Magnetic moments of GdZrF7 (P21)

The starting structure is Materials Project mp-1212520.

Method
VASP relaxed the atoms and the lattice in PBE+U, with PBE PAW potentials (F, Zr_sv, Gd), a 520 eV cutoff, Gaussian smearing of 0.05 eV, U = 6 eV on Gd f and 4×4×3 k-points along the computed cell's own vectors. The spins are collinear and spin–orbit coupling is left out, so no moment has an orbital part. An atom's moment is the part within a sphere round it, so the atoms' moments needn't add up to the cell's. In a test, a search of spin orders like the one below ended with antiparallel spins for three in four known antiferromagnets, and with parallel ones for seven in eight ferromagnets.

Computing times, on virtual CPUs of a shared server
Method | k-points | Work | Runs | Total CPU time
PBE+U (VASP) | 4×4×3 | 1 cell of 18 atoms, relaxed | 3 | 4.2 h
A total includes any relaxation, mostly from another method's geometry, and further runs for band edges, spin states, other properties or references, whose cells and meshes can differ.

The PBE+U formation energy is against the pure elements, each relaxed by the same method. It includes the fitted corrections of Wang et al. (2021) that the Materials Project uses: −0.462 eV for each F. In a test on known compounds, such values lay typically 0.05 eV per atom from measured enthalpies, and over 0.18 in one case of ten. It doesn't show whether the crystal is stable against other compounds.

Structure
The crystal is monoclinic, P21 (No. 4), with a = 6.166 Å, b = 5.910 Å, c = 8.414 Å, β = 103.1°. These and the sites are of the conventional cell, and the computed one has 18 atoms.

Element | Site | Position | Spin moment in PBE+U (μB)
F | 2a | 0.4744, 0.0765, 0.4893 | −0.01
F | 2a | 0.0585, 0.0573, 0.2385 | 0.00
F | 2a | 0.0657, 0.5278, 0.2454 | 0.00
F | 2a | 0.4187, 0.0401, 0.7928 | 0.00
F | 2a | 0.2299, 0.7979, 0.0207 | 0.00
F | 2a | 0.1399, 0.7917, 0.5296 | 0.00
F | 2a | 0.5931, 0.0375, 0.2069 | 0.00
Zr | 2a | 0.8160, 0.2951, 0.2254 | 0.00
Gd | 2a | 0.3467, 0.7997, 0.3108 | 6.84

Results
Net spin moment of the 18-atom cell: PBE+U gives 14.00 μB
Formation energy: PBE+U gives −4.266 eV/atom
Volume: PBE+U gives 16.59 Å³ per atom

In PBE+U the state given has parallel spins, and a gap at the computed k-points. Its spins started with sizes of 7 μB on Gd. The crystal was first relaxed from a start with parallel spins, and one other pattern of signs was then tried at that geometry. The first state is the one given. The other had antiparallel spins that cancel, and lay within 1 meV per atom of Gd of it, above or below. So small a difference leaves the true order open. The relaxation kept the symmetry of the atoms and their starting spins. Any distortions of under 0.02 Å were then averaged out.